Relaxed structures: NaBaZrBiO6

In NaBaZrBiO6, every Zr atom was replaced by Sn or Hf. Each began in the structure of NaBaZrBiO6, and the atoms and the lattice relaxed within its symmetry.

NaBaZrBiO6 (F-43m), unstable to distortion according to a learned potential, relaxed in PBE (VASP):
{"group": "F-43m", "cell": {"a": 8.412}, "sites": [["Ba", "4c", 0.25, 0.25, 0.25], ["Bi", "4a", 0, 0, 0], ["Na", "4d", 0.25, 0.25, 0.75], ["O", "24f", 0, 0, 0.2515], ["Zr", "4b", 0, 0, 0.5]]}

NaBaSnBiO6 (F-43m), unstable to distortion according to a learned potential, relaxed in PBE (VASP):
{"group": "F-43m", "cell": {"a": 8.402}, "sites": [["Ba", "4d", 0.25, 0.25, 0.75], ["Bi", "4a", 0, 0, 0], ["Na", "4c", 0.25, 0.25, 0.25], ["O", "24f", 0, 0, 0.2527], ["Sn", "4b", 0, 0, 0.5]]}

NaBaHfBiO6 (F-43m), unstable to distortion according to a learned potential, relaxed in PBE (VASP):
{"group": "F-43m", "cell": {"a": 8.374}, "sites": [["Ba", "4c", 0.25, 0.25, 0.25], ["Bi", "4a", 0, 0, 0], ["Hf", "4b", 0, 0, 0.5], ["Na", "4d", 0.25, 0.25, 0.75], ["O", "24f", 0, 0, 0.2525]]}
